Relaxed structures: V2O5

Biaxial strain was applied to V2O5 in the (100) plane. Positive strain is tensile. The atoms and the rest of the lattice relaxed, so that the only stress is the imposed one.

V2O5 (Pmmn), relaxed in MS1 (VASP):
{"group": "Pmmn", "origin": 2, "cell": {"a": 3.566, "b": 11.549, "c": 4.409}, "sites": [["O", "2a", 0.25, 0.25, 0.0072], ["O", "4e", 0.25, 0.103, 0.4747], ["O", "4e", 0.25, 0.5681, 0.9952], ["V", "4e", 0.25, 0.1006, 0.1109]]}

V2O5 (Pmmn), -1.5% biaxial strain in the (100) plane, relaxed in r2SCAN (our DFT code):
{"group": "Pmmn", "origin": 2, "cell": {"a": 3.573, "b": 11.346, "c": 4.311}, "sites": [["O", "2a", 0.25, 0.25, 0.0027], ["O", "4e", 0.25, 0.1033, 0.4803], ["O", "4e", 0.25, 0.5692, 0.9901], ["V", "4e", 0.25, 0.1004, 0.1154]]}

V2O5 (Pmmn), -1.5% biaxial strain in the (100) plane, relaxed in PBEsol (our DFT code):
{"group": "Pmmn", "origin": 2, "cell": {"a": 3.569, "b": 11.34, "c": 4.302}, "sites": [["O", "2a", 0.25, 0.25, 0.0042], ["O", "4e", 0.25, 0.1031, 0.4821], ["O", "4e", 0.25, 0.5692, 0.9892], ["V", "4e", 0.25, 0.1002, 0.1152]]}

V2O5 (Pmmn), -1.5% biaxial strain in the (100) plane, relaxed in r2SCAN+D3(BJ) (our DFT code):
{"group": "Pmmn", "origin": 2, "cell": {"a": 3.568, "b": 11.366, "c": 4.206}, "sites": [["O", "2a", 0.25, 0.25, 0.003], ["O", "4e", 0.25, 0.103, 0.4886], ["O", "4e", 0.25, 0.5694, 0.9916], ["V", "4e", 0.25, 0.1005, 0.1143]]}

V2O5 (Pmmn), -1.5% biaxial strain in the (100) plane, relaxed in MS1 (VASP):
{"group": "Pmmn", "origin": 2, "cell": {"a": 3.596, "b": 11.376, "c": 4.343}, "sites": [["O", "2a", 0.25, 0.25, 0.0042], ["O", "4e", 0.25, 0.1027, 0.4834], ["O", "4e", 0.25, 0.5688, 0.9902], ["V", "4e", 0.25, 0.0996, 0.1139]]}

V2O5 (Pmmn), +1.5% biaxial strain in the (100) plane, relaxed in r2SCAN (our DFT code):
{"group": "Pmmn", "origin": 2, "cell": {"a": 3.508, "b": 11.692, "c": 4.442}, "sites": [["O", "2a", 0.25, 0.25, 0.007], ["O", "4e", 0.25, 0.1044, 0.4635], ["O", "4e", 0.25, 0.5684, 0], ["V", "4e", 0.25, 0.1029, 0.1095]]}

V2O5 (Pmmn), +1.5% biaxial strain in the (100) plane, relaxed in PBEsol (our DFT code):
{"group": "Pmmn", "origin": 2, "cell": {"a": 3.506, "b": 11.685, "c": 4.433}, "sites": [["O", "2a", 0.25, 0.25, 0.0077], ["O", "4e", 0.25, 0.1044, 0.4645], ["O", "4e", 0.25, 0.5681, 0.9995], ["V", "4e", 0.25, 0.1027, 0.1087]]}

V2O5 (Pmmn), +1.5% biaxial strain in the (100) plane, relaxed in r2SCAN+D3(BJ) (our DFT code):
{"group": "Pmmn", "origin": 2, "cell": {"a": 3.501, "b": 11.712, "c": 4.334}, "sites": [["O", "2a", 0.25, 0.25, 0.0072], ["O", "4e", 0.25, 0.1044, 0.4725], ["O", "4e", 0.25, 0.5684, 0.001], ["V", "4e", 0.25, 0.1031, 0.1093]]}

V2O5 (Pmmn), +1.5% biaxial strain in the (100) plane, relaxed in MS1 (VASP):
{"group": "Pmmn", "origin": 2, "cell": {"a": 3.534, "b": 11.723, "c": 4.475}, "sites": [["O", "2a", 0.25, 0.25, 0.0099], ["O", "4e", 0.25, 0.1036, 0.4675], ["O", "4e", 0.25, 0.5675, 0.9989], ["V", "4e", 0.25, 0.1018, 0.109]]}

V2O5 (Pmmn), +3% biaxial strain in the (100) plane, relaxed in r2SCAN (our DFT code) (doubtful: two programs disagree under PBEsol):
{"group": "Pmmn", "origin": 2, "cell": {"a": 3.475, "b": 11.864, "c": 4.508}, "sites": [["O", "2a", 0.25, 0.25, 0.0075], ["O", "4e", 0.25, 0.1052, 0.454], ["O", "4e", 0.25, 0.5685, 0.0064], ["V", "4e", 0.25, 0.1042, 0.1052]]}

V2O5 (Pmmn), +3% biaxial strain in the (100) plane, relaxed in PBEsol (our DFT code) (doubtful: two programs disagree under PBEsol):
{"group": "Pmmn", "origin": 2, "cell": {"a": 3.473, "b": 11.858, "c": 4.499}, "sites": [["O", "2a", 0.25, 0.25, 0.0077], ["O", "4e", 0.25, 0.1053, 0.4547], ["O", "4e", 0.25, 0.5681, 0.0061], ["V", "4e", 0.25, 0.1041, 0.1041]]}

V2O5 (Pmmn), +3% biaxial strain in the (100) plane, relaxed in r2SCAN+D3(BJ) (our DFT code):
{"group": "Pmmn", "origin": 2, "cell": {"a": 3.467, "b": 11.885, "c": 4.398}, "sites": [["O", "2a", 0.25, 0.25, 0.0077], ["O", "4e", 0.25, 0.1052, 0.4633], ["O", "4e", 0.25, 0.5684, 0.0073], ["V", "4e", 0.25, 0.1045, 0.1055]]}

V2O5 (Pmmn), +3% biaxial strain in the (100) plane, relaxed in MS1 (VASP):
{"group": "Pmmn", "origin": 2, "cell": {"a": 3.511, "b": 11.896, "c": 4.541}, "sites": [["O", "2a", 0.25, 0.25, 0.0045], ["O", "4e", 0.25, 0.1048, 0.4532], ["O", "4e", 0.25, 0.5675, 0.0078], ["V", "4e", 0.25, 0.1032, 0.1001]]}

V2O5 (Pmmn), +3% biaxial strain in the (100) plane, other dimensions held, relaxed in r2SCAN (our DFT code):
{"group": "Pmmn", "origin": 2, "cell": {"a": 3.541, "b": 11.864, "c": 4.508}, "sites": [["O", "2a", 0.25, 0.25, 0.0063], ["O", "4e", 0.25, 0.1047, 0.4519], ["O", "4e", 0.25, 0.5678, 0.0003], ["V", "4e", 0.25, 0.1034, 0.1033]]}

V2O5 (Pmmn), +3% biaxial strain in the (100) plane, other dimensions held, relaxed in PBEsol (our DFT code):
{"group": "Pmmn", "origin": 2, "cell": {"a": 3.537, "b": 11.858, "c": 4.499}, "sites": [["O", "2a", 0.25, 0.25, 0.0064], ["O", "4e", 0.25, 0.1049, 0.4525], ["O", "4e", 0.25, 0.5675, 0.9999], ["V", "4e", 0.25, 0.1033, 0.1021]]}

V2O5 (Pmmn), +3% biaxial strain in the (100) plane, other dimensions held, relaxed in r2SCAN+D3(BJ) (our DFT code):
{"group": "Pmmn", "origin": 2, "cell": {"a": 3.534, "b": 11.885, "c": 4.398}, "sites": [["O", "2a", 0.25, 0.25, 0.0066], ["O", "4e", 0.25, 0.1046, 0.461], ["O", "4e", 0.25, 0.5678, 0.0011], ["V", "4e", 0.25, 0.1037, 0.1034]]}

V2O5 (Pmmn), +3% biaxial strain in the (100) plane, other dimensions held, relaxed in MS1 (VASP):
{"group": "Pmmn", "origin": 2, "cell": {"a": 3.566, "b": 11.896, "c": 4.541}, "sites": [["O", "2a", 0.25, 0.25, 0.0048], ["O", "4e", 0.25, 0.1044, 0.453], ["O", "4e", 0.25, 0.567, 0.0017], ["V", "4e", 0.25, 0.1026, 0.0999]]}
